Crystal record: YSc3Ag6 (Amm2)

This crystal was derived from Sc2Ag3 (I4/mmm) by replacing 25% of the Sc by Y in an ordered pattern.

Method
Structure relaxed by r2SCAN in our DFT code. Also run on that structure: AM05 (VASP). Relaxed separately: PBEsol (our DFT code) and the machine-learned potential PET-MAD-S 1.6.

Computing times, on virtual CPUs of a shared Intel Xeon server
Method | k-points | One run
r2SCAN (our DFT code) | 7×7×7 | 3.9 min on 1 CPU
PBEsol (our DFT code) | 7×7×7 | 2.5 min on 1 CPU
AM05 (VASP) | 7×7×7 | not given
PET-MAD-S 1.6 | n/a | under 1 s on 1 CPU
One run is the wall time to compute the 10-atom cell from scratch, at fixed geometry with those k-points, plus any analysis of its bands, orbitals and charges, which differs between methods.

The density of states is a broadened average over interpolated bands, and can be 20% or more from the value at the Fermi level itself.

Properties
Property | Method and value
Formation energy (eV/atom) | r2SCAN gives −0.274, PBEsol gives −0.299, PET-MAD-S 1.6 gives −0.270
Volume per atom (Å³) | r2SCAN gives 19.97, PBEsol gives 19.36, PET-MAD-S 1.6 gives 20.05
Density of states within 0.4 eV of E_F (states/eV per atom) | r2SCAN gives 0.64, PBEsol gives 0.70, AM05 gives 0.73

It has no band gap in r2SCAN.

Stability
At 0 K, r2SCAN finds no imaginary vibration at the zone centre, though PBEsol finds a vibration that is very soft or unstable. Its r2SCAN energy of mixing from Sc2Ag3 and Y2Ag3 in the I4/mmm structure is +11 meV/atom.

Structure
data_YSc3Ag6
_symmetry_space_group_name_H-M 'Amm2'
_symmetry_Int_Tables_number 38
_cell_length_a 5.006
_cell_length_b 5.011
_cell_length_c 15.927
_cell_angle_alpha 90
_cell_angle_beta 90
_cell_angle_gamma 90
loop_
_atom_site_label
_atom_site_fract_x
_atom_site_fract_y
_atom_site_fract_z
Y1 0 0 0.6056
Sc1 0.5 0 0.1072
Sc2 0.5 0 0.8953
Sc3 0 0 0.3909
Ag1 0 0 0.9946
Ag2 0.5 0 0.4934
Ag3 0 0 0.8009
Ag4 0.5 0 0.297
Ag5 0.5 0 0.7083
Ag6 0 0 0.2067